Relaxed structures: InTeI

In InTeI, one I atom in 12 was replaced by S, Se or Br. All runs used one cell of 36 atoms, in which the atoms and the lattice relaxed.

InTeI (C2/m), relaxed in r2SCAN+D3(BJ):
{"group": "C2/m", "cell": {"a": 15.812, "b": 4.401, "c": 7.536, "beta": 115.86}, "sites": [["I", "4i", 0.1144, 0, 0.8958], ["In", "4i", 0.1777, 0, 0.2915], ["Te", "4i", 0.1243, 0.5, 0.4588]]}

InTeI (C2/m), relaxed in rVV10:
{"group": "C2/m", "cell": {"a": 15.613, "b": 4.485, "c": 7.453, "beta": 115.15}, "sites": [["I", "4i", 0.1154, 0, 0.8779], ["In", "4i", 0.1797, 0, 0.2854], ["Te", "4i", 0.1192, 0.5, 0.4495]]}

S substituting for I in InTeI (C2/m), 1 in 12, spin-polarized, relaxed in r2SCAN+D3(BJ):
36
Lattice="-8.0681 -6.5756 0.3041 8.0681 -6.5756 -0.3041 1.173 -6.5756 13.1811" pbc="T T T"
In 2.666 -8.707 0.189
In 2.666 -4.444 0.189
In 6.828 -6.576 0.296
In -5.54 -6.576 0.689
Te 5.298 -8.792 1.251
Te -2.77 -10.935 1.555
Te -2.781 -6.576 1.55
S 0.749 -13.151 2
I 0.722 -8.786 2.08
I 0.722 -4.365 2.08
I 3.879 -10.975 4.257
I 3.901 -6.576 4.282
I -4.189 -8.752 4.561
Te 7.33 -8.766 4.853
Te -0.738 -10.96 5.158
Te -0.742 -6.576 5.178
In 1.952 -10.952 6.134
In 1.953 -6.576 6.147
In -6.116 -8.774 6.438
In 7.175 -10.952 6.657
In -0.898 -13.151 6.948
In -0.893 -8.774 6.961
Te 1.807 -13.151 7.911
Te 1.809 -8.768 7.937
Te -6.26 -10.959 8.242
I 5.261 -10.942 8.56
I -2.798 -13.151 8.858
I -2.807 -8.785 8.864
I 0.498 -15.322 11.032
I 0.498 -10.98 11.032
I 0.27 -6.576 11.09
Te 3.575 -13.151 11.552
Te 3.932 -8.739 11.69
Te -4.136 -10.988 11.994
In -1.442 -15.327 12.933
In -1.442 -10.975 12.933

S substituting for I in InTeI (C2/m), 1 in 12, spin-polarized, relaxed in rVV10:
36
Lattice="-8.1302 -6.687 0.3326 8.1302 -6.687 -0.3326 1.1236 -6.687 12.864" pbc="T T T"
In 2.665 -8.822 0.214
In 2.665 -4.552 0.214
In 6.884 -6.687 0.28
In -5.567 -6.687 0.807
Te 5.377 -8.977 1.228
Te -2.715 -6.687 1.491
Te -2.753 -11.084 1.561
S 0.74 -13.374 2.113
I 0.669 -8.932 2.149
I 0.669 -4.442 2.149
I 3.929 -11.176 4.019
I 3.956 -6.687 4.035
I -4.201 -8.885 4.352
Te 7.313 -8.907 4.682
Te -0.817 -11.154 5.015
Te -0.834 -6.687 5.03
In 1.946 -11.139 5.925
In 1.939 -6.687 5.917
In -6.184 -8.922 6.258
In 7.207 -11.139 6.529
In -0.924 -13.374 6.861
In -0.924 -8.922 6.862
Te 1.862 -13.374 7.748
Te 1.859 -8.908 7.764
Te -6.271 -11.153 8.097
I 5.241 -11.129 8.469
I -2.898 -13.374 8.783
I -2.889 -8.932 8.801
I 0.455 -15.617 10.608
I 0.455 -11.131 10.608
I 0.327 -6.687 10.734
Te 3.569 -13.374 11.227
Te 3.793 -8.882 11.394
Te -4.337 -11.179 11.727
In -1.553 -15.599 12.517
In -1.553 -11.149 12.517

Se substituting for I in InTeI (C2/m), 1 in 12, spin-polarized, relaxed in r2SCAN+D3(BJ):
36
Lattice="-8.1734 -6.5737 0.3012 8.1734 -6.5737 -0.3012 1.1846 -6.5737 13.0221" pbc="T T T"
In 2.709 -8.772 0.312
In 2.709 -4.376 0.312
In -5.575 -6.574 0.772
Te 5.439 -8.763 1.17
Te -2.735 -10.958 1.472
Te -2.771 -6.574 1.517
Se 0.681 -13.147 2.114
I 0.722 -8.91 2.147
I 0.722 -4.237 2.147
I 3.974 -10.97 4.192
I 3.956 -6.574 4.183
I -4.199 -8.751 4.493
Te 7.45 -8.748 4.863
Te -0.723 -10.973 5.165
Te -0.721 -6.574 5.165
In 2.003 -10.965 6.035
In 2.003 -6.574 6.045
In -6.17 -8.756 6.336
In 7.356 -10.951 6.661
In -0.814 -13.147 6.984
In -0.817 -8.77 6.962
Te 1.916 -13.147 7.845
Te 1.909 -8.773 7.836
Te -6.264 -10.948 8.137
I 5.374 -10.939 8.494
I -2.804 -13.147 8.803
I -2.799 -8.782 8.795
I 0.472 -6.574 10.815
I 0.475 -15.333 10.88
I 0.475 -10.962 10.88
Te 3.964 -13.147 11.549
Te 3.936 -8.717 11.593
Te -4.238 -11.004 11.894
In 6.717 -13.147 12.396
In -1.504 -15.307 12.716
In -1.504 -10.987 12.716

Se substituting for I in InTeI (C2/m), 1 in 12, spin-polarized, relaxed in rVV10:
36
Lattice="-8.1184 -6.7141 0.3061 8.1184 -6.7141 -0.3061 1.16 -6.7141 12.7825" pbc="T T T"
In 2.694 -8.942 0.365
In 2.694 -4.486 0.365
In -5.636 -6.714 0.95
Te 5.516 -8.942 1.119
Te -2.602 -11.201 1.425
Te -2.72 -6.714 1.509
I 0.662 -8.962 2.245
I 0.662 -4.466 2.245
Se 0.498 -13.428 2.262
I 4.017 -11.181 3.956
I 4.008 -6.714 3.986
I -4.102 -8.961 4.262
Te 7.346 -8.934 4.717
Te -0.772 -11.208 5.023
Te -0.806 -6.714 5.085
In 2.01 -11.201 5.85
In 1.997 -6.714 5.878
In -6.108 -8.941 6.156
In 7.295 -11.165 6.587
In -0.824 -13.428 6.878
In -0.823 -8.977 6.893
Te 1.979 -13.428 7.691
Te 1.98 -8.971 7.693
Te -6.138 -11.172 7.999
I 5.279 -11.142 8.48
I -2.835 -13.428 8.77
I -2.839 -9 8.787
I 0.527 -6.714 10.444
I 0.507 -15.647 10.551
I 0.507 -11.21 10.551
Te 3.858 -13.428 11.303
Te 3.775 -8.888 11.421
Te -4.344 -11.254 11.728
In 6.678 -13.428 12.069
In -1.529 -15.619 12.421
In -1.529 -11.237 12.421

Br substituting for I in InTeI (C2/m), 1 in 12, relaxed in r2SCAN+D3(BJ):
36
Lattice="-8.1771 -6.5986 0.3015 8.1771 -6.5986 -0.3015 1.184 -6.5986 13.0059" pbc="T T T"
In 2.7 -8.789 0.344
In 2.7 -4.408 0.344
In -5.526 -6.599 0.669
Te 5.44 -8.793 1.176
Te -2.737 -11.003 1.477
Te -2.783 -6.599 1.5
Br 0.785 -13.197 2.041
I 0.706 -8.811 2.163
I 0.706 -4.386 2.163
I 3.964 -11.006 4.181
I 3.974 -6.599 4.197
I -4.213 -8.789 4.483
Te 7.447 -8.783 4.86
Te -0.73 -11.013 5.162
Te -0.738 -6.599 5.172
In 1.997 -11.003 6.029
In 1.993 -6.599 6.031
In -6.18 -8.793 6.33
In 7.357 -10.988 6.655
In -0.821 -13.197 6.975
In -0.82 -8.808 6.956
Te 1.913 -13.197 7.831
Te 1.909 -8.803 7.822
Te -6.268 -10.993 8.124
I 5.381 -10.988 8.495
I -2.802 -13.197 8.808
I -2.796 -8.808 8.796
I 0.49 -6.599 10.843
I 0.471 -15.388 10.861
I 0.471 -11.006 10.861
Te 3.956 -13.197 11.542
Te 3.931 -8.794 11.568
Te -4.246 -11.002 11.87
In 6.694 -13.197 12.38
In -1.506 -15.389 12.698
In -1.506 -11.006 12.698

Br substituting for I in InTeI (C2/m), 1 in 12, relaxed in rVV10:
36
Lattice="-8.154 -6.7241 0.3106 8.154 -6.7241 -0.3106 1.1586 -6.7241 12.7978" pbc="T T T"
In 2.692 -8.951 0.392
In 2.692 -4.497 0.392
In -5.526 -6.724 0.751
Te 5.508 -8.961 1.147
Te -2.646 -11.211 1.457
Te -2.702 -6.724 1.486
Br 0.712 -13.448 2.158
I 0.648 -8.965 2.251
I 0.648 -4.484 2.251
I 3.999 -11.213 3.975
I 4.008 -6.724 3.998
I -4.155 -8.959 4.286
Te 7.34 -8.947 4.759
Te -0.813 -11.226 5.069
Te -0.823 -6.724 5.092
In 1.985 -11.215 5.865
In 1.983 -6.724 5.877
In -6.169 -8.957 6.175
In 7.32 -11.192 6.597
In -0.836 -13.448 6.925
In -0.834 -8.98 6.907
Te 1.974 -13.448 7.707
Te 1.969 -8.975 7.7
Te -6.185 -11.197 8.011
I 5.299 -11.186 8.484
I -2.863 -13.448 8.803
I -2.855 -8.986 8.794
I 0.523 -6.724 10.526
I 0.506 -15.677 10.562
I 0.506 -11.219 10.562
Te 3.858 -13.448 11.339
Te 3.813 -8.957 11.385
Te -4.341 -11.215 11.695
In 6.669 -13.448 12.11
In -1.524 -15.678 12.436
In -1.524 -11.218 12.436
